Monoclinic InGa3Al6As6Sb4 from first principles

InGa3Al6As6Sb4 was modelled from Ga2Al3As3Sb2 (I-4m2; itself made from AlAs by substitution) by replacing 25% of the Ga by In in an ordered pattern.

Method
The geometry is from HSE06 (VASP, 450 eV cutoff) under symmetry constraints. Values from r2SCAN (VASP) and the machine-learned potential PET-OMat-S+D3(BJ) follow a separate relaxation.

Computing times, on virtual CPUs of a shared Intel Xeon server
Method | k-points | One run
HSE06 (VASP) | 2×2×2 | 5.7 min on 12 CPUs
r2SCAN (VASP) | 4×3×3 | 4.6 min on 4 CPUs
PET-OMat-S+D3(BJ) | n/a | under 1 s on 1 CPU
One run is the wall time to compute the 20-atom cell from scratch, at fixed geometry with those k-points, plus any analysis of its bands, orbitals and charges, which differs between methods. Semilocal runs correct the energies, forces and stresses of HSE06 (VASP) for a coarse k-mesh, and a single run's time leaves them out.

Spin-orbit coupling is left out of the properties listed below, though the crystal holds Sb. The HSE06 k-mesh is coarse, which can put its gap about 0.1 eV off.

Structure
data_InGa3Al6As6Sb4
_symmetry_space_group_name_H-M 'C2'
_symmetry_Int_Tables_number 5
_cell_length_a 5.916
_cell_length_b 29.578
_cell_length_c 5.916
_cell_angle_alpha 90
_cell_angle_beta 90
_cell_angle_gamma 90
loop_
_atom_site_label
_atom_site_fract_x
_atom_site_fract_y
_atom_site_fract_z
Al1 0 0.8926 0
Al2 0 0.3925 0.5
Al3 0 0.4997 0
Al4 0 0.0015 0.5
Al5 0 0.6081 0.5
Al6 0 0.1092 0
In1 0 0.7972 0.5
Ga1 0 0.2966 0
Ga2 0 0.7012 0
Ga3 0 0.2014 0.5
As1 0.2385 0.3468 0.2384
As2 0.2518 0.1547 0.2525
As3 0.2601 0.7473 0.2397
Sb1 0.2528 0.4466 0.7467
Sb2 0.2494 0.5546 0.2473

Stability
At 0 K, PET-OMat-S+D3(BJ) finds no imaginary vibration in a supercell of 80 atoms.

Properties
Method | Band gap (eV) | Formation energy (eV/atom) | Volume per atom (Å³) | Bulk modulus (GPa)
HSE06 | 1.46 | −0.393 | 25.88 | n/a
r2SCAN | 1.12 | −0.375 | 25.94 | n/a
PET-OMat-S+D3(BJ) | n/a | −0.185 | 25.85 | 60

In HSE06 the gap is direct in this ordered cell; the valence edge is mainly Sb p and As p. PBEsol in the program GPAW disagrees on the band gap, giving 0.72 eV.